Relaxed structures: Cu2Al2SeTe3

The amount of I in Cu2Al2SeTe3 was varied, by putting it in place of one Te atom (site 1 of 2) in cells of 32 and 16 atoms. In each cell the atoms and the lattice relaxed.

Cu2Al2SeTe3 (C2), relaxed in GAM (VASP):
{"group": "C2", "cell": {"a": 13.41, "b": 6.132, "c": 6.113, "beta": 116.53}, "sites": [["Al", "4c", 0.12, 0.4768, 0.3828], ["Cu", "4c", 0.1228, 0.9968, 0.8657], ["Se", "2b", 0, 0.2482, 0.5], ["Te", "2a", 0, 0.7325, 0], ["Te", "4c", 0.2499, 0.7378, 0.7489]]}

I substituting for Te (site 1 of 2) in Cu2Al2SeTe3 (C2), 8.33% I, relaxed in r2SCAN (VASP):
32
Lattice="2.6405 5.9423 -5.3689 2.6405 -5.9423 -5.3689 -13.1242 0 -0.0274" pbc="T T T"
Cu 3.315 0.006 -9.984
Te -5.184 1.392 -9.454
Al -0.719 -0.196 -8.505
Se -2.655 -1.6 -8.078
Se 3.959 1.404 -8.08
Al 2.071 -3.117 -7.412
Al -4.506 -0.15 -7.429
Al 2.095 2.816 -7.401
Te -6.58 -1.585 -6.71
Te -6.547 4.391 -6.724
Te 0.023 1.424 -6.579
Cu -1.846 -2.835 -6.198
Cu -8.555 -0.014 -6.205
Cu -1.971 2.974 -6.088
I -3.922 -4.538 -5.383
Te 2.64 -1.538 -5.369
Te -3.922 1.422 -5.383
Te 2.64 4.425 -5.369
Cu -5.872 2.974 -4.678
Cu -5.998 -2.835 -4.567
Cu 0.711 -0.014 -4.56
Te -7.866 1.424 -4.186
Te -1.264 -1.585 -4.055
Te -1.296 4.391 -4.041
Al -9.914 -3.117 -3.353
Al -9.938 2.816 -3.364
Al -3.337 -0.15 -3.337
Se -5.188 -1.6 -2.687
Se -11.802 1.404 -2.685
Al -7.124 -0.196 -2.26
Te -2.659 1.392 -1.311
Cu -11.158 0.006 -0.781

I substituting for Te (site 1 of 2) in Cu2Al2SeTe3 (C2), 8.33% I, relaxed in PBEsol (GPAW):
32
Lattice="2.6281 5.9062 -5.3285 2.6281 -5.9062 -5.3285 -13.0707 0 -0.0311" pbc="T T T"
Cu 3.306 0.01 -9.911
Te -5.158 1.388 -9.407
Al -0.715 -0.211 -8.453
Se -2.654 -1.62 -8.026
Se 3.947 1.366 -8.017
Al 2.056 -3.091 -7.356
Al -4.496 -0.147 -7.375
Al 2.086 2.802 -7.352
Te -6.569 -1.569 -6.635
Te -6.541 4.366 -6.643
Te 0.009 1.417 -6.528
Cu -8.518 -0.006 -6.152
Cu -1.857 -2.835 -6.149
Cu -1.962 2.949 -6.047
I -3.907 -4.477 -5.344
Te 2.628 -1.494 -5.328
Te -3.907 1.441 -5.344
Te 2.628 4.422 -5.328
Cu -5.852 2.949 -4.641
Cu -5.958 -2.835 -4.539
Cu 0.704 -0.006 -4.536
Te -7.823 1.417 -4.16
Te -1.246 -1.569 -4.053
Te -1.273 4.366 -4.045
Al -9.871 -3.091 -3.332
Al -3.318 -0.147 -3.313
Al -9.9 2.802 -3.336
Se -5.16 -1.62 -2.662
Se -11.761 1.366 -2.672
Al -7.099 -0.211 -2.235
Te -2.656 1.388 -1.281
Cu -11.121 0.01 -0.777

I substituting for Te (site 1 of 2) in Cu2Al2SeTe3 (C2), 8.33% I, relaxed in GAM (VASP):
32
Lattice="2.724 6.1576 -5.5351 2.724 -6.1576 -5.5351 -13.4797 0 0.0011" pbc="T T T"
Cu 3.408 -0.025 -10.33
Te -5.336 1.452 -9.674
Al -0.678 -0.199 -8.759
Se -2.689 -1.572 -8.309
Se 4.06 1.508 -8.327
Al 2.174 -3.242 -7.64
Al -4.6 -0.135 -7.632
Al 2.166 2.933 -7.629
Te -6.708 4.527 -6.962
Te -6.712 -1.627 -6.947
Te 0.07 1.488 -6.822
Cu -1.768 -2.864 -6.393
Cu -8.762 -0.033 -6.328
Cu -1.989 3.043 -6.217
I -4.016 -4.868 -5.535
Te 2.724 -1.662 -5.535
Te -4.016 1.432 -5.535
Te 2.724 4.53 -5.535
Cu -6.043 3.043 -4.852
Cu -6.264 -2.864 -4.676
Cu 0.73 -0.033 -4.741
Te -8.102 1.488 -4.247
Te -1.32 -1.627 -4.122
Te -1.324 4.527 -4.107
Al -10.205 -3.242 -3.43
Al -3.431 -0.135 -3.437
Al -10.197 2.933 -3.44
Se -5.342 -1.572 -2.76
Se -12.092 1.508 -2.742
Al -7.353 -0.199 -2.31
Te -2.695 1.452 -1.395
Cu -11.44 -0.025 -0.739

I substituting for Te (site 1 of 2) in Cu2Al2SeTe3 (C2), 16.7% I, relaxed in r2SCAN (VASP):
16
Lattice="-6.5639 -2.9703 0.0196 -3.9401 3.0673 -5.4003 2.6829 -5.9726 -5.3175" pbc="T T T"
Cu -3.319 -2.748 -9.897
Te -5.119 -4.497 -9.354
Al -7.217 -3.044 -8.659
Se -2.481 -1.538 -7.989
Al -4.495 -6.115 -7.321
Te -0.022 -4.549 -6.615
Te -6.501 -1.484 -6.641
Cu -1.976 -2.994 -6.067
I -3.942 1.662 -5.563
Te -3.926 -4.523 -5.288
Cu -5.913 -2.981 -4.599
Te -1.336 -1.544 -4.054
Al -3.459 -0.167 -3.296
Se -5.333 -1.596 -2.644
Al -0.49 -3.183 -2.194
Cu -4.408 -2.827 -0.815

I substituting for Te (site 1 of 2) in Cu2Al2SeTe3 (C2), 16.7% I, relaxed in PBEsol (GPAW):
16
Lattice="-6.5402 -2.9721 0.0216 -3.8956 3.0065 -5.3214 2.6713 -5.9683 -5.3182" pbc="T T T"
Cu -3.255 -2.845 -9.835
Te -5.083 -4.526 -9.329
Al -7.183 -3.097 -8.595
Se -2.453 -1.639 -7.95
Al -4.37 -0.188 -7.471
Al -4.461 -6.12 -7.297
Te -0.014 -4.555 -6.58
Te -6.488 -1.53 -6.579
Cu -1.953 -3.018 -6.013
I -3.877 1.605 -5.371
Te -3.913 -4.494 -5.284
Cu -5.879 -3 -4.578
Te -1.299 -1.549 -4.042
Al -3.414 -0.206 -3.228
Se -5.304 -1.638 -2.65
Cu -4.42 -2.84 -0.805
